Relaxed structures: B4N3P

Films of B4N3P with (010) faces were cut to different thicknesses. Each has the bulk's composition, and bare surfaces. Indices refer to the conventional cell of the ordered crystal (Cm). On the hexagonal axes of the simpler crystal in which N and P aren't told apart, (010) is of the type {11-20}. The in-plane lattice was held at the bulk's, and all atoms relaxed.

The (010) surface of B4N3P (Cm), 4.1 Å film, relaxed in PBEsol (Quantum ESPRESSO):
24
Lattice="9.0583 0 0 -0.0162 4.7481 0 0 0 15.7044" pbc="T T F"
P 6.209 3.758 6.058
B 2.462 0.581 6.621
N 3.894 0.651 6.617
N 8.36 0.733 6.632
N 1.558 4.158 6.582
B 6.935 0.656 6.711
B 4.504 4.09 6.74
B 0.107 4.245 6.774
B 4.49 1.523 7.852
N 6.228 1.501 7.852
B 8.859 1.618 7.852
P 1.649 1.735 7.852
B 6.873 3.04 7.852
N 3.887 3.17 7.852
N 8.477 3.191 7.852
B 2.252 3.456 7.852
B 0.107 4.245 8.931
B 6.935 0.656 8.993
B 4.504 4.09 8.965
B 2.462 0.581 9.084
N 3.894 0.651 9.087
N 8.36 0.733 9.072
N 1.558 4.158 9.122
P 6.209 3.758 9.647

The (010) surface of B4N3P (Cm), 5.4 Å film, relaxed in PBEsol (Quantum ESPRESSO):
32
Lattice="9.0583 0 0 -0.0162 4.7481 0 0 0 17.0566" pbc="T T F"
P 6.151 4.154 4.892
B 4.493 4.155 5.852
B 6.953 0.654 6.041
B 6.946 2.908 6.042
N 3.844 0.588 6.259
B 4.632 1.781 6.294
N 3.836 2.972 6.261
B 0.093 4.156 6.349
N 1.571 4.154 6.265
N 8.373 0.597 6.382
N 6.107 1.78 6.374
N 8.364 2.963 6.385
B 2.429 0.529 6.605
B 2.42 3.032 6.606
B 9.025 1.781 6.792
P 1.629 1.78 7.747
P 6.15 4.154 9.309
B 4.488 4.155 10.264
B 6.957 0.658 10.451
B 6.95 2.903 10.451
N 3.843 0.589 10.671
B 4.63 1.782 10.707
N 3.836 2.971 10.674
N 1.569 4.154 10.683
N 8.374 0.598 10.796
N 6.108 1.78 10.792
N 8.365 2.962 10.797
B 0.095 4.155 10.763
B 2.425 0.534 11.014
B 2.416 3.028 11.015
B 9.03 1.781 11.205
P 1.63 1.78 12.165

The (010) surface of B4N3P (Cm), 6.8 Å film, relaxed in PBEsol (Quantum ESPRESSO):
40
Lattice="9.0583 0 0 -0.0162 4.7481 0 0 0 18.4088" pbc="T T F"
P 6.184 3.81 5.967
B 2.482 0.547 6.633
N 3.911 0.631 6.714
N 1.571 4.13 6.678
B 6.918 0.634 6.781
N 8.345 0.677 6.757
B 4.527 4.07 6.817
B 0.123 4.21 6.876
B 6.888 3.031 7.664
B 4.505 1.55 7.845
N 6.228 1.561 7.819
P 1.659 1.693 7.756
N 8.494 3.167 7.843
B 8.874 1.598 7.876
N 3.893 3.162 7.858
B 2.269 3.393 7.868
B 2.4 0.724 9.204
N 3.991 0.793 9.204
B 6.817 0.934 9.204
N 8.416 0.873 9.204
P 6.23 3.905 9.204
B 4.366 3.951 9.204
B 9.016 3.998 9.204
N 1.715 4.057 9.204
B 8.874 1.598 10.532
B 2.269 3.393 10.541
B 4.505 1.55 10.564
N 6.228 1.561 10.589
N 3.893 3.162 10.55
N 8.494 3.167 10.565
P 1.659 1.693 10.653
B 6.888 3.031 10.745
B 0.123 4.21 11.533
B 6.918 0.634 11.628
B 4.527 4.07 11.592
N 3.911 0.631 11.694
N 8.345 0.677 11.652
N 1.571 4.13 11.731
B 2.482 0.547 11.776
P 6.184 3.81 12.442
